Relaxed structures: HgB2C8N8

Biaxial strain was applied to HgB2C8N8 in the (0001) plane. Positive strain is tensile. The atoms and the rest of the lattice relaxed, so that the only stress is the imposed one.

HgB2C8N8 (P-3m1), -3% biaxial strain in the (0001) plane, relaxed in HSE06+D3 (VASP):
{"group": "P-3m1", "cell": {"a": 7.596, "c": 6.119}, "sites": [["B", "2d", "1/3", "2/3", 0.5963], ["C", "2d", "1/3", "2/3", 0.3392], ["C", "6i", 0.2217, 0.4434, 0.6898], ["Hg", "1a", 0, 0, 0], ["N", "2d", "1/3", "2/3", 0.1508], ["N", "6i", 0.1414, 0.2828, 0.7633]]}

HgB2C8N8 (P-3m1), -3% biaxial strain in the (0001) plane, relaxed in rVV10 (our DFT code):
{"group": "P-3m1", "cell": {"a": 7.621, "c": 6.032}, "sites": [["B", "2d", "1/3", "2/3", 0.5838], ["C", "2d", "1/3", "2/3", 0.3213], ["C", "6i", 0.2215, 0.443, 0.6794], ["Hg", "1a", 0, 0, 0], ["N", "2d", "1/3", "2/3", 0.1287], ["N", "6i", 0.1408, 0.2817, 0.7543]]}

HgB2C8N8 (P-3m1), -3% biaxial strain in the (0001) plane, relaxed in r2SCAN+D3(BJ) (our DFT code):
{"group": "P-3m1", "cell": {"a": 7.584, "c": 6.029}, "sites": [["B", "2d", "1/3", "2/3", 0.5914], ["C", "2d", "1/3", "2/3", 0.3298], ["C", "6i", 0.2213, 0.4426, 0.6859], ["Hg", "1a", 0, 0, 0], ["N", "2d", "1/3", "2/3", 0.1386], ["N", "6i", 0.1405, 0.2811, 0.7585]]}

HgB2C8N8 (P-3m1), -1.5% biaxial strain in the (0001) plane, relaxed in HSE06+D3 (VASP):
{"group": "P-3m1", "cell": {"a": 7.714, "c": 6.032}, "sites": [["B", "2d", "1/3", "2/3", 0.6079], ["C", "2d", "1/3", "2/3", 0.3469], ["C", "6i", 0.2226, 0.4453, 0.6994], ["Hg", "1a", 0, 0, 0], ["N", "2d", "1/3", "2/3", 0.1558], ["N", "6i", 0.1422, 0.2845, 0.7667]]}

HgB2C8N8 (P-3m1), -1.5% biaxial strain in the (0001) plane, relaxed in rVV10 (our DFT code):
{"group": "P-3m1", "cell": {"a": 7.739, "c": 5.956}, "sites": [["B", "2d", "1/3", "2/3", 0.5964], ["C", "2d", "1/3", "2/3", 0.3303], ["C", "6i", 0.2224, 0.4449, 0.6898], ["Hg", "1a", 0, 0, 0], ["N", "2d", "1/3", "2/3", 0.1353], ["N", "6i", 0.1416, 0.2831, 0.7577]]}

HgB2C8N8 (P-3m1), -1.5% biaxial strain in the (0001) plane, relaxed in r2SCAN+D3(BJ) (our DFT code):
{"group": "P-3m1", "cell": {"a": 7.701, "c": 5.953}, "sites": [["B", "2d", "1/3", "2/3", 0.6042], ["C", "2d", "1/3", "2/3", 0.3391], ["C", "6i", 0.2222, 0.4445, 0.6964], ["Hg", "1a", 0, 0, 0], ["N", "2d", "1/3", "2/3", 0.1455], ["N", "6i", 0.1413, 0.2827, 0.7623]]}

HgB2C8N8 (P-3m1), +1.5% biaxial strain in the (0001) plane, relaxed in HSE06+D3 (VASP):
{"group": "P-3m1", "cell": {"a": 7.949, "c": 5.903}, "sites": [["B", "2d", "1/3", "2/3", 0.6335], ["C", "2d", "1/3", "2/3", 0.3662], ["C", "6i", 0.2246, 0.4491, 0.721], ["Hg", "1a", 0, 0, 0], ["N", "2d", "1/3", "2/3", 0.171], ["N", "6i", 0.1447, 0.2893, 0.7775]]}

HgB2C8N8 (P-3m1), +1.5% biaxial strain in the (0001) plane, relaxed in rVV10 (our DFT code):
{"group": "P-3m1", "cell": {"a": 7.975, "c": 5.85}, "sites": [["B", "2d", "1/3", "2/3", 0.624], ["C", "2d", "1/3", "2/3", 0.3527], ["C", "6i", 0.2244, 0.4488, 0.7129], ["Hg", "1a", 0, 0, 0], ["N", "2d", "1/3", "2/3", 0.1542], ["N", "6i", 0.144, 0.2879, 0.769]]}

HgB2C8N8 (P-3m1), +1.5% biaxial strain in the (0001) plane, relaxed in r2SCAN+D3(BJ) (our DFT code):
{"group": "P-3m1", "cell": {"a": 7.936, "c": 5.85}, "sites": [["B", "2d", "1/3", "2/3", 0.6321], ["C", "2d", "1/3", "2/3", 0.3618], ["C", "6i", 0.2242, 0.4484, 0.7198], ["Hg", "1a", 0, 0, 0], ["N", "2d", "1/3", "2/3", 0.1649], ["N", "6i", 0.1438, 0.2877, 0.7743]]}

HgB2C8N8 (P-3m1), +3% biaxial strain in the (0001) plane, relaxed in HSE06+D3 (VASP):
{"group": "P-3m1", "cell": {"a": 8.066, "c": 5.865}, "sites": [["B", "2d", "1/3", "2/3", 0.6476], ["C", "2d", "1/3", "2/3", 0.3784], ["C", "6i", 0.2255, 0.4511, 0.7331], ["Hg", "1a", 0, 0, 0], ["N", "2d", "1/3", "2/3", 0.1819], ["N", "6i", 0.1461, 0.2922, 0.7848]]}

HgB2C8N8 (P-3m1), +3% biaxial strain in the (0001) plane, relaxed in rVV10 (our DFT code):
{"group": "P-3m1", "cell": {"a": 8.093, "c": 5.818}, "sites": [["B", "2d", "1/3", "2/3", 0.6386], ["C", "2d", "1/3", "2/3", 0.3656], ["C", "6i", 0.2254, 0.4508, 0.7255], ["Hg", "1a", 0, 0, 0], ["N", "2d", "1/3", "2/3", 0.166], ["N", "6i", 0.1455, 0.291, 0.7767]]}

HgB2C8N8 (P-3m1), +3% biaxial strain in the (0001) plane, relaxed in r2SCAN+D3(BJ) (our DFT code):
{"group": "P-3m1", "cell": {"a": 8.053, "c": 5.818}, "sites": [["B", "2d", "1/3", "2/3", 0.6468], ["C", "2d", "1/3", "2/3", 0.3748], ["C", "6i", 0.2252, 0.4504, 0.7325], ["Hg", "1a", 0, 0, 0], ["N", "2d", "1/3", "2/3", 0.1768], ["N", "6i", 0.1454, 0.2907, 0.7822]]}

HgB2C8N8 (P-3m1), +3% biaxial strain in the (0001) plane, other dimensions held, relaxed in HSE06+D3 (VASP):
{"group": "P-3m1", "cell": {"a": 8.066, "c": 5.957}, "sites": [["B", "2d", "1/3", "2/3", 0.6514], ["C", "2d", "1/3", "2/3", 0.3861], ["C", "6i", 0.2256, 0.4512, 0.7363], ["Hg", "1a", 0, 0, 0], ["N", "2d", "1/3", "2/3", 0.1926], ["N", "6i", 0.1463, 0.2926, 0.7884]]}

HgB2C8N8 (P-3m1), +3% biaxial strain in the (0001) plane, other dimensions held, relaxed in rVV10 (our DFT code):
{"group": "P-3m1", "cell": {"a": 8.093, "c": 5.895}, "sites": [["B", "2d", "1/3", "2/3", 0.6417], ["C", "2d", "1/3", "2/3", 0.372], ["C", "6i", 0.2255, 0.4509, 0.7283], ["Hg", "1a", 0, 0, 0], ["N", "2d", "1/3", "2/3", 0.1749], ["N", "6i", 0.1457, 0.2914, 0.78]]}

HgB2C8N8 (P-3m1), +3% biaxial strain in the (0001) plane, other dimensions held, relaxed in r2SCAN+D3(BJ) (our DFT code):
{"group": "P-3m1", "cell": {"a": 8.053, "c": 5.894}, "sites": [["B", "2d", "1/3", "2/3", 0.6499], ["C", "2d", "1/3", "2/3", 0.3812], ["C", "6i", 0.2252, 0.4505, 0.7352], ["Hg", "1a", 0, 0, 0], ["N", "2d", "1/3", "2/3", 0.1857], ["N", "6i", 0.1455, 0.2911, 0.7852]]}
